Relaxed structures: Cs2NaTlF6

In Cs2NaTlF6, one Tl atom in 4 was replaced by Si or Au. All runs used one cell of 40 atoms, in which the atoms and the lattice relaxed.

Si substituting for Tl in Cs2NaTlF6 (Fm-3m), 1 in 4, spin-polarized, relaxed in r2SCAN:
{"group": "Pm-3m", "cell": {"a": 8.979}, "sites": [["Cs", "8g", 0.247, 0.247, 0.247], ["F", "6e", 0, 0, 0.2536], ["F", "6f", 0.31, 0.5, 0.5], ["F", "12h", 0, 0.2505, 0.5], ["Na", "1a", 0, 0, 0], ["Na", "3c", 0, 0.5, 0.5], ["Si", "1b", 0.5, 0.5, 0.5], ["Tl", "3d", 0, 0, 0.5]]}

Si substituting for Tl in Cs2NaTlF6 (Fm-3m), 1 in 4, spin-polarized, relaxed in PBEsol:
{"group": "Pm-3m", "cell": {"a": 8.974}, "sites": [["Cs", "8g", 0.2462, 0.2462, 0.2462], ["F", "6e", 0, 0, 0.2535], ["F", "6f", 0.3091, 0.5, 0.5], ["F", "12h", 0, 0.2502, 0.5], ["Na", "1a", 0, 0, 0], ["Na", "3c", 0, 0.5, 0.5], ["Si", "1b", 0.5, 0.5, 0.5], ["Tl", "3d", 0, 0, 0.5]]}

Au substituting for Tl in Cs2NaTlF6 (Fm-3m), 1 in 4, spin-polarized, relaxed in r2SCAN:
{"group": "Pm-3m", "cell": {"a": 8.969}, "sites": [["Au", "1b", 0.5, 0.5, 0.5], ["Cs", "8g", 0.2517, 0.2517, 0.2517], ["F", "6e", 0, 0, 0.2579], ["F", "6f", 0.2623, 0.5, 0.5], ["F", "12h", 0, 0.2433, 0.5], ["Na", "1a", 0, 0, 0], ["Na", "3c", 0, 0.5, 0.5], ["Tl", "3d", 0, 0, 0.5]]}

Au substituting for Tl in Cs2NaTlF6 (Fm-3m), 1 in 4, spin-polarized, relaxed in PBEsol:
{"group": "Pm-3m", "cell": {"a": 8.962}, "sites": [["Au", "1b", 0.5, 0.5, 0.5], ["Cs", "8g", 0.2519, 0.2519, 0.2519], ["F", "6e", 0, 0, 0.2579], ["F", "6f", 0.2625, 0.5, 0.5], ["F", "12h", 0, 0.2434, 0.5], ["Na", "1a", 0, 0, 0], ["Na", "3c", 0, 0.5, 0.5], ["Tl", "3d", 0, 0, 0.5]]}
